Computed properties of BaCaAuAg (Amm2)

The starting structure is a calculated one from the Alexandria database (agm005207255).

r2SCAN: meta-GGA DFT, gave the structure
PBEsol: plane-wave DFT, relaxed for itself

Computing times, on virtual CPUs of a shared AMD EPYC server
Method | k-points | One run
r2SCAN | 8×9×9 | 1.9 min on 1 CPU
PBEsol | 8×9×9 | 56 s on 1 CPU
r2SCAN+SOC | 8×9×9 | 2.8 min on 2 CPUs
HSE06 | 7×7×7 | 2.5 min on 4 CPUs
One run is the wall time to compute the 4-atom cell from scratch, at fixed geometry with those k-points, plus any analysis of its bands, orbitals and charges, which differs between methods.

The plasma energy is the unscreened one, from the bands' slopes on the Fermi surface, which was sampled on a fine grid of its own, and not on the k-mesh. It is not the plasmon's energy, which is shifted by transitions between bands. Among metals that have been measured, Drude fits to optical data mostly come within 10% of such values for simple and noble metals. They are up to about 40% lower for transition metals and their compounds, and lower still for strongly correlated ones. The mean over directions is a root mean square. Spin-orbit coupling can matter with Au: in tests on metals with 5d elements, it lowered the plasma energy by 5% typically and 17% at most. The resistivity is only the part that phonons cause in a perfect, ordered crystal, by the Boltzmann equation with harmonic phonons and no thermal expansion. In tests, half of 74 compounds measured 1.1 to 2 times r2SCAN's value, or 1.2 to 2.1 times PBEsol's, in part from their defects. A quarter measured more, carbides often several times as much, and a few about a third less than was computed. Spin-orbit coupling is left out, and can matter with Au: in tests with Ta, W, Re, Ir and Pt, leaving it out put the resistivity 4 to 36% low. The mean over directions is the inverse of the mean conductivity, and is near a polycrystal's value.

The crystal is orthorhombic (Amm2). Its primitive cell in POSCAR format:
BaCaAuAg
1.0
4.6967 0 0
0 2.1788 5.96
0 -2.1788 5.96
Ca Ag Ba Au
1 1 1 1
Direct
0.5 0.7219 0.7219
0.5 0.4183 0.4183
0 0.0002 0.0002
0 0.2766 0.2766

Property | Method and value
Formation energy (eV/atom) | r2SCAN gives −0.516, PBEsol gives −0.468
Volume per atom (Å³) | r2SCAN gives 30.50, PBEsol gives 29.16
Resistivity from phonons at 300 K (mean over directions), in μΩ cm | r2SCAN gives 26.9, PBEsol gives 23.7
Drude plasma energy (mean over directions), in eV | r2SCAN gives 3.84, PBEsol gives 3.89

It has no band gap in r2SCAN. It has none in HSE06 either.

At 0 K, r2SCAN finds no imaginary vibration in a supercell of 108 atoms.